LaRu3Ni2 (P6/mmm)

LaRu3Ni2 was derived from LaIr3Ni2 (P6/mmm) by replacing Ir by Ru.

We optimised the atoms and lattice with plane-wave r2SCAN in VASP, keeping the symmetry. We then ran the hybrid HSE06 (VASP) on the result. For comparison we relaxed it with PBEsol (VASP).

Computing times, on virtual CPUs of a shared AMD EPYC server
Method | k-points | One run
r2SCAN (VASP) | 8×8×9 | 3.3 min on 4 CPUs
PBEsol (VASP) | 8×8×9 | 98 s on 2 CPUs
LAK (VASP) | 8×8×9 | 12 min on 1 CPU
HSE06 (VASP) | 6×6×8 | 26 min on 16 CPUs
RPA@r2SCAN (VASP) | n/a | 1.8 h on 16 CPUs
One run is the wall time to compute the 6-atom cell from scratch, at fixed geometry with those k-points, plus any analysis of its bands, orbitals and charges, which differs between methods. HSE06 (VASP) takes its exact exchange from every second k-point along each axis. The RPA's time for a cell covers about twenty starts of its program, on the primitive cell and several k-meshes, which count as one run.

The properties listed below are for a state with no moment on Ni. HSE06 tends to make a metal's bands too wide and its moments too large, so a GGA is often nearer to measurement. The density of states is a broadened average over interpolated bands, and can be 20% or more from the value at the Fermi level itself.

Property | r2SCAN | HSE06 | PBEsol
Formation energy (eV/atom) | −0.046 | n/a | −0.019
Volume per atom (Å³) | 15.97 | n/a | 15.62
Bulk modulus (GPa) | 189 | n/a | 196
Density of states at E_F (states/eV per atom) | 1.10 | 0.69 | 1.12
Shear modulus (GPa) | 50 | n/a | 57
Debye temperature from elasticity (K) | 303 | n/a | 323

It has no band gap in r2SCAN, and the states at the Fermi level are mainly Ru d and Ni d. It has none in HSE06 either.

At 0 K, the machine-learned potential MACE-MPA-0 finds it unstable, with imaginary vibration at the zone centre (down to 52i cm⁻¹). The RPA's numerical error is about 5 meV per atom in a crystal with a clear gap and 15 in one without, or at times three times that, so it doesn't resolve smaller differences. Its formation energies count from magnetic elements whose own energies can be 0.1 to 0.2 eV per atom off. In RPA@r2SCAN (VASP), at the r2SCAN geometry, this crystal's formation energy from the elements is 0.007 eV/atom.

The crystal is hexagonal (P6/mmm). Its primitive cell in JSON:
{"lattice_angstrom": [[5.145, 0.0, 0.0], [-2.5725, 4.4557, 0.0], [0.0, 0.0, 4.1796]], "species": ["Ni", "Ni", "La", "Ru", "Ru", "Ru"], "fractional": [[0.3333, 0.6667, 0.0], [0.6667, 0.3333, 0.0], [0.0, 0.0, 0.0], [0.5, 0.0, 0.5], [0.5, 0.5, 0.5], [0.0, 0.5, 0.5]]}